PdFe2B (Cmcm)

This crystal was built from PdNi2B (Cmcm) by replacing Ni by Fe.

Method
We optimised the atoms and lattice with plane-wave PBEsol in VASP, keeping the symmetry. For comparison we relaxed it with the machine-learned potential PET-OMat-S and GAM (VASP).

Computing times, on virtual CPUs of a shared Intel Xeon server
Method | k-points | One run
PBEsol (VASP) | 14×14×6 | not given
GAM (VASP) | 14×14×6 | not given
PET-OMat-S | n/a | under 1 s on 1 CPU
PBEsol+DMFT (w2dynamics) | 12×12×6 | 11 min on 8 CPUs
One run is the wall time to compute the 8-atom cell from scratch, at fixed geometry with those k-points, plus any analysis of its bands, orbitals and charges, which differs between methods. DMFT's k-points and times are for primitive cells, which can have fewer atoms, and one run covers its bands and all the iterations of its loop.

GAM is a nonseparable gradient functional of the Minnesota family, made for molecules, including those with transition metals. Bulk PdFe2B was computed with parallel spins. At its relaxed geometry under PBEsol, the lower of two antiparallel starts ends about 65 meV per magnetic atom higher, and no other order was tried.

Structure
The crystal is orthorhombic (Cmcm). Its primitive cell in JSON:
{"lattice_angstrom": [[-3.3688, -2.8272, 0.0], [4.3977, -0.0449, 0.0], [0.0, 0.0, 6.6503]], "species": ["B", "B", "Fe", "Fe", "Fe", "Fe", "Pd", "Pd"], "fractional": [[0.2677, 0.7323, 0.25], [0.7323, 0.2677, 0.75], [0.851, 0.149, 0.0594], [0.149, 0.851, 0.9406], [0.149, 0.851, 0.5594], [0.851, 0.149, 0.4406], [0.5634, 0.4366, 0.25], [0.4366, 0.5634, 0.75]]}

Stability
At 0 K, PET-OMat-S finds no imaginary vibration in a supercell of 64 atoms.

Properties
Property | PBEsol | PET-OMat-S | GAM
Formation energy (eV/atom) | −0.168 | −0.133 | −0.111
Spin moment per atom (μB) | 1.07 | n/a | 1.30
Volume per atom (Å³) | 10.46 | 10.85 | 10.88
Bulk modulus (GPa) | n/a | 180 | n/a

It has no band gap in PBEsol, and the states at the Fermi level are mainly Fe d. Dynamical mean-field theory (PBEsol+DMFT in w2dynamics; U = 6.6 eV and J = 0.82 eV on Fe d; U = 5.1 eV and J = 0.7 eV on Pd d) describes the paramagnet at 600 K. Such results depend on U and J. The paramagnet is a metal whose quasiparticles are damped, so its mass enhancement is rough. It has a mass enhancement of 3.2 and unscreened d moments of up to 1.4 μB.